Relaxed structures: Li2TaNbO6

In Li2TaNbO6, every Ta atom was replaced by V, Sb or Bi. Each began in the structure of Li2TaNbO6, and the atoms and the lattice relaxed within its symmetry.

Li2VNbO6 (P4/m), held on the lattice of Li2TaNbO6, relaxed in PBEsol (VASP):
{"group": "P4/m", "cell": {"a": 5.365, "c": 3.914}, "sites": [["Li", "2f", 0, 0.5, 0.5], ["Nb", "1a", 0, 0, 0], ["O", "1b", 0, 0, 0.5], ["O", "1d", 0.5, 0.5, 0.5], ["O", "4j", 0.2006, 0.314, 0], ["V", "1c", 0.5, 0.5, 0]]}
